Relaxed structures: TaNb3P4

Biaxial strain was applied to TaNb3P4 in the (001) plane. Positive strain is tensile. Indices refer to the conventional cell of the ordered crystal (C2). On the tetragonal axes of the simpler crystal in which Ta and Nb aren't told apart, (001) is of the type {110}. The atoms and the rest of the lattice relaxed, so that the only stress is the imposed one.

TaNb3P4 (C2), -3% biaxial strain in the (001) plane, relaxed in PBEsol:
{"group": "C2", "cell": {"a": 4.552, "b": 10.943, "c": 4.756, "beta": 90.08}, "sites": [["Nb", "2b", 0, 0.0002, 0.5], ["Nb", "4c", 0.2493, 0.7507, 0.7502], ["P", "2a", 0, 0.082, 0], ["P", "2b", 0, 0.5819, 0.5], ["P", "4c", 0.2493, 0.332, 0.75], ["Ta", "2a", 0, 0.501, 0]]}

TaNb3P4 (C2), -1.5% biaxial strain in the (001) plane, relaxed in PBEsol:
{"group": "C2", "cell": {"a": 4.623, "b": 11.112, "c": 4.724, "beta": 90.09}, "sites": [["Nb", "2b", 0, 0, 0.5], ["Nb", "4c", 0.2493, 0.7504, 0.7503], ["P", "2a", 0, 0.0822, 0], ["P", "2b", 0, 0.5821, 0.5], ["P", "4c", 0.2493, 0.3323, 0.75], ["Ta", "2a", 0, 0.5008, 0]]}

TaNb3P4 (C2), +1.5% biaxial strain in the (001) plane, relaxed in PBEsol:
{"group": "C2", "cell": {"a": 4.763, "b": 11.45, "c": 4.663, "beta": 90.1}, "sites": [["Nb", "2b", 0, 0.9994, 0.5], ["Nb", "4c", 0.2492, 0.7499, 0.7502], ["P", "2a", 0, 0.0826, 0], ["P", "2b", 0, 0.5827, 0.5], ["P", "4c", 0.2491, 0.3329, 0.75], ["Ta", "2a", 0, 0.5002, 0]]}

TaNb3P4 (C2), +3% biaxial strain in the (001) plane, relaxed in PBEsol:
{"group": "C2", "cell": {"a": 4.834, "b": 11.62, "c": 4.636, "beta": 90.11}, "sites": [["Nb", "2b", 0, 0.9991, 0.5], ["Nb", "4c", 0.2492, 0.7496, 0.7501], ["P", "2a", 0, 0.083, 0], ["P", "2b", 0, 0.583, 0.5], ["P", "4c", 0.2489, 0.3333, 0.7501], ["Ta", "2a", 0, 0.4998, 0]]}

TaNb3P4 (C2), +3% biaxial strain in the (001) plane, other dimensions held, relaxed in PBEsol:
{"group": "C2", "cell": {"a": 4.834, "b": 11.62, "c": 4.693, "beta": 90.09}, "sites": [["Nb", "2b", 0, 0.9993, 0.5], ["Nb", "4c", 0.2491, 0.7498, 0.7501], ["P", "2a", 0, 0.0827, 0], ["P", "2b", 0, 0.5827, 0.5], ["P", "4c", 0.2489, 0.3331, 0.7502], ["Ta", "2a", 0, 0.5, 0]]}
